Relaxed structures: Mo3Ge4Si2

One point defect at a time was put into Mo3Ge4Si2: Ge vacancy (next to 3 Ge, 5 Mo and 2 Si); Mo vacancy (next to 5 Ge and 5 Si). The perfect cell has 27 atoms. Its lattice was held, and the atoms relaxed.

Mo3Ge4Si2 (C2/m), relaxed in r2SCAN:
{"group": "C2/m", "cell": {"a": 8.701, "b": 3.278, "c": 9.863, "beta": 112.17}, "sites": [["Ge", "4i", 0.1616, 0.5, 0.3866], ["Ge", "4i", 0.1659, 0.5, 0.7271], ["Mo", "2c", 0, 0, 0.5], ["Mo", "4i", 0.0024, 0, 0.8398], ["Si", "4i", 0.1607, 0.5, 0.049]]}

Mo3Ge4Si2 (C2/m), relaxed in PBEsol:
{"group": "C2/m", "cell": {"a": 8.69, "b": 3.26, "c": 9.807, "beta": 112.08}, "sites": [["Ge", "4i", 0.162, 0.5, 0.3867], ["Ge", "4i", 0.166, 0.5, 0.7269], ["Mo", "2c", 0, 0, 0.5], ["Mo", "4i", 0.0024, 0, 0.8396], ["Si", "4i", 0.1614, 0.5, 0.0495]]}

A neutral Ge vacancy (next to 3 Ge, 5 Mo and 2 Si) in Mo3Ge4Si2 (C2/m), 27-atom cell, relaxed in r2SCAN:
26
Lattice="4.3507 -4.9171 -0.0082 -4.3507 -4.9171 0.0082 3.7044 0 -9.1409" pbc="T T T"
Si 4.95 -4.917 -8.673
Si 0.589 -6.52 -8.618
Si 0.589 -3.315 -8.618
Mo 3.124 -6.59 -7.706
Mo 7.398 -4.917 -7.719
Mo 3.124 -3.244 -7.706
Ge 1.249 -8.154 -6.614
Ge 1.249 -1.68 -6.614
Ge -0.584 -6.462 -5.677
Ge 3.481 -4.917 -5.7
Ge -0.584 -3.372 -5.677
Mo 6.171 -4.917 -4.568
Mo 1.867 -6.617 -4.502
Mo 1.867 -3.217 -4.502
Ge 4.347 -6.541 -3.578
Ge 0.047 -4.917 -3.576
Ge 4.347 -3.293 -3.578
Ge -1.89 -6.55 -2.486
Ge 2.449 -4.917 -2.488
Ge -1.89 -3.284 -2.486
Mo 0.614 -6.56 -1.452
Mo 0.614 -3.275 -1.452
Mo -3.73 -4.917 -1.447
Si -1.222 -8.181 -0.461
Si -1.222 -1.653 -0.461
Si -1.242 -4.917 -0.378

A neutral Ge vacancy (next to 3 Ge, 5 Mo and 2 Si) in Mo3Ge4Si2 (C2/m), 27-atom cell, relaxed in PBEsol:
26
Lattice="4.3452 -4.8896 -0.0009 -4.3452 -4.8896 0.0009 3.6845 0 -9.0887" pbc="T T T"
Si 0.577 -6.471 -8.557
Si 4.925 -4.89 -8.617
Si 0.577 -3.309 -8.557
Mo 3.105 -6.552 -7.658
Mo 7.373 -4.89 -7.666
Mo 3.105 -3.227 -7.658
Ge 1.235 -8.118 -6.575
Ge 1.235 -1.661 -6.575
Ge -0.581 -6.419 -5.653
Ge 3.467 -4.89 -5.667
Ge -0.581 -3.36 -5.653
Mo 1.858 -6.578 -4.481
Mo 6.161 -4.89 -4.537
Mo 1.858 -3.202 -4.481
Ge 4.333 -6.505 -3.556
Ge 4.333 -3.274 -3.556
Ge 0.039 -4.89 -3.549
Ge -1.892 -6.513 -2.479
Ge 2.444 -4.89 -2.475
Ge -1.892 -3.267 -2.479
Mo -3.73 -4.89 -1.45
Mo 0.609 -6.525 -1.446
Mo 0.609 -3.255 -1.446
Si -1.227 -8.135 -0.463
Si -1.227 -1.645 -0.463
Si -1.241 -4.89 -0.389

A neutral Mo vacancy (next to 5 Ge and 5 Si) in Mo3Ge4Si2 (C2/m), 27-atom cell, relaxed in r2SCAN:
26
Lattice="4.3507 -4.9171 -0.0082 -4.3507 -4.9171 0.0082 3.7044 0 -9.1409" pbc="T T T"
Si 4.906 -8.241 -8.759
Si 4.906 -1.593 -8.759
Si 4.925 -4.917 -8.675
Mo 3.077 -6.55 -7.685
Mo 7.456 -4.917 -7.685
Mo 3.077 -3.284 -7.685
Ge 1.243 -8.163 -6.662
Ge 1.243 -1.671 -6.662
Ge 1.257 -4.917 -6.637
Ge 3.683 -8.173 -5.591
Ge 3.681 -4.917 -5.604
Ge 3.683 -1.661 -5.591
Mo 1.865 -6.553 -4.56
Mo 6.202 -4.917 -4.621
Mo 1.865 -3.281 -4.56
Ge 0.02 -8.202 -3.492
Ge 0.052 -4.917 -3.541
Ge 0.02 -1.632 -3.492
Ge 2.401 -8.251 -2.476
Ge 2.504 -4.917 -2.498
Ge 2.401 -1.583 -2.476
Mo 0.617 -6.532 -1.462
Mo 0.617 -3.302 -1.462
Si -1.205 -8.188 -0.44
Si -1.192 -4.917 -0.434
Si -1.205 -1.646 -0.44

A neutral Mo vacancy (next to 5 Ge and 5 Si) in Mo3Ge4Si2 (C2/m), 27-atom cell, relaxed in PBEsol:
26
Lattice="4.3452 -4.8896 -0.0009 -4.3452 -4.8896 0.0009 3.6845 0 -9.0887" pbc="T T T"
Si 4.891 -8.2 -8.707
Si 4.891 -1.58 -8.707
Si 4.907 -4.89 -8.619
Mo 3.062 -6.516 -7.641
Mo 7.434 -4.89 -7.627
Mo 3.062 -3.263 -7.641
Ge 1.23 -8.117 -6.626
Ge 1.244 -4.89 -6.598
Ge 1.23 -1.662 -6.626
Ge 3.671 -8.127 -5.556
Ge 3.669 -4.89 -5.57
Ge 3.671 -1.652 -5.556
Mo 6.185 -4.89 -4.589
Mo 1.854 -6.518 -4.532
Mo 1.854 -3.261 -4.532
Ge 0.01 -8.159 -3.47
Ge 0.04 -4.89 -3.524
Ge 0.01 -1.62 -3.47
Ge 2.491 -4.89 -2.483
Ge -1.953 -3.32 -2.458
Ge 2.392 -1.57 -2.459
Mo 0.613 -6.494 -1.456
Mo 0.613 -3.285 -1.456
Si -1.201 -8.152 -0.452
Si -1.201 -1.628 -0.452
Si -1.192 -4.89 -0.436
